Relaxed structures: Hf2MnIr

Films of Hf2MnIr with (110) faces were cut to different thicknesses. Each has the bulk's composition, and bare surfaces. The in-plane lattice was held at the bulk's, and all atoms relaxed.

Hf2MnIr (P4/mmm), relaxed in PBEsol:
{"group": "P4/mmm", "cell": {"a": 3.176, "c": 6.356}, "sites": [["Hf", "2g", 0, 0, 0.2374], ["Ir", "1d", 0.5, 0.5, 0.5], ["Mn", "1c", 0.5, 0.5, 0]]}

The (110) surface of Hf2MnIr (P4/mmm), 4.5 Å film, spin-polarized, relaxed in r2SCAN:
8
Lattice="6.4124 0 0 0 4.5207 0 0 0 15.2459" pbc="T T F"
Hf 1.678 2.26 6.379
Hf 4.735 2.26 6.379
Ir 3.206 0 6.66
Mn 0 0 6.797
Mn 0 2.26 8.449
Ir 3.206 2.26 8.585
Hf 1.678 0 8.867
Hf 4.735 0 8.867

The (110) surface of Hf2MnIr (P4/mmm), 4.5 Å film, spin-polarized, relaxed in PBEsol:
8
Lattice="6.3561 0 0 0 4.4917 0 0 0 15.2459" pbc="T T F"
Hf 1.627 2.246 6.411
Hf 4.729 2.246 6.411
Ir 3.178 0 6.667
Mn 0 0 6.888
Mn 0 2.246 8.358
Ir 3.178 2.246 8.579
Hf 1.627 0 8.834
Hf 4.729 0 8.834

The (110) surface of Hf2MnIr (P4/mmm), 6.7 Å film, spin-polarized, relaxed in r2SCAN:
12
Lattice="6.4124 0 0 0 4.5207 0 0 0 17.4918" pbc="T T F"
Hf 1.669 2.26 6.341
Hf 4.743 2.26 6.341
Mn 0 0 6.606
Ir 3.206 0 6.589
Hf 1.631 0 8.746
Hf 4.782 0 8.746
Mn 0 2.26 8.746
Ir 3.206 2.26 8.746
Mn 0 0 10.886
Ir 3.206 0 10.903
Hf 1.669 2.26 11.151
Hf 4.743 2.26 11.151

The (110) surface of Hf2MnIr (P4/mmm), 6.7 Å film, spin-polarized, relaxed in PBEsol:
12
Lattice="6.3561 0 0 0 4.4917 0 0 0 17.4918" pbc="T T F"
Hf 1.58 2.246 6.44
Hf 4.776 2.246 6.44
Mn 0 0 6.606
Ir 3.178 0 6.626
Hf 1.55 0 8.746
Hf 4.806 0 8.746
Mn 0 2.246 8.746
Ir 3.178 2.246 8.746
Mn 0 0 10.886
Ir 3.178 0 10.865
Hf 1.58 2.246 11.052
Hf 4.776 2.246 11.052

The (110) surface of Hf2MnIr (P4/mmm), 9.0 Å film, spin-polarized, relaxed in r2SCAN:
16
Lattice="6.4124 0 0 0 4.5207 0 0 0 19.7377" pbc="T T F"
Mn 0 0 6.431
Hf 1.633 2.26 6.385
Hf 4.78 2.26 6.385
Ir 3.206 0 6.642
Mn 0 2.26 8.629
Ir 3.206 2.26 8.707
Hf 1.549 0 8.752
Hf 4.863 0 8.752
Ir 3.206 0 11.031
Hf 1.549 2.26 10.985
Hf 4.863 2.26 10.985
Mn 0 0 11.109
Ir 3.206 2.26 13.096
Mn 0 2.26 13.306
Hf 1.633 0 13.353
Hf 4.78 0 13.353

The (110) surface of Hf2MnIr (P4/mmm), 9.0 Å film, spin-polarized, relaxed in PBEsol:
16
Lattice="6.3561 0 0 0 4.4917 0 0 0 19.7377" pbc="T T F"
Hf 1.581 2.246 6.421
Hf 4.775 2.246 6.421
Mn 0 0 6.617
Ir 3.178 0 6.644
Mn 0 2.246 8.66
Ir 3.178 2.246 8.711
Hf 1.536 0 8.754
Hf 4.82 0 8.754
Ir 3.178 0 11.027
Hf 1.536 2.246 10.983
Hf 4.82 2.246 10.983
Mn 0 0 11.078
Mn 0 2.246 13.121
Ir 3.178 2.246 13.094
Hf 1.581 0 13.317
Hf 4.775 0 13.317

The (110) surface of Hf2MnIr (P4/mmm), 11.2 Å film, spin-polarized, relaxed in r2SCAN:
20
Lattice="6.4124 0 0 0 4.5207 0 0 0 21.9836" pbc="T T F"
Mn 0 0 6.377
Hf 1.637 2.26 6.385
Hf 4.775 2.26 6.385
Ir 3.206 0 6.63
Mn 0 2.26 8.624
Hf 1.547 0 8.739
Hf 4.865 0 8.739
Ir 3.206 2.26 8.714
Mn 0 0 10.992
Ir 3.206 0 10.992
Hf 1.525 2.26 10.992
Hf 4.887 2.26 10.992
Hf 1.547 0 13.245
Hf 4.865 0 13.245
Ir 3.206 2.26 13.27
Mn 0 2.26 13.36
Ir 3.206 0 15.354
Mn 0 0 15.606
Hf 1.637 2.26 15.599
Hf 4.775 2.26 15.599

The (110) surface of Hf2MnIr (P4/mmm), 11.2 Å film, spin-polarized, relaxed in PBEsol:
20
Lattice="6.3561 0 0 0 4.4917 0 0 0 21.9836" pbc="T T F"
Hf 1.582 2.246 6.421
Hf 4.774 2.246 6.421
Mn 0 0 6.577
Ir 3.178 0 6.64
Hf 1.533 0 8.748
Hf 4.823 0 8.748
Mn 0 2.246 8.673
Ir 3.178 2.246 8.725
Mn 0 0 10.992
Ir 3.178 0 10.992
Hf 1.515 2.246 10.992
Hf 4.841 2.246 10.992
Hf 1.533 0 13.235
Hf 4.823 0 13.235
Mn 0 2.246 13.311
Ir 3.178 2.246 13.259
Ir 3.178 0 15.343
Mn 0 0 15.407
Hf 1.582 2.246 15.562
Hf 4.774 2.246 15.562
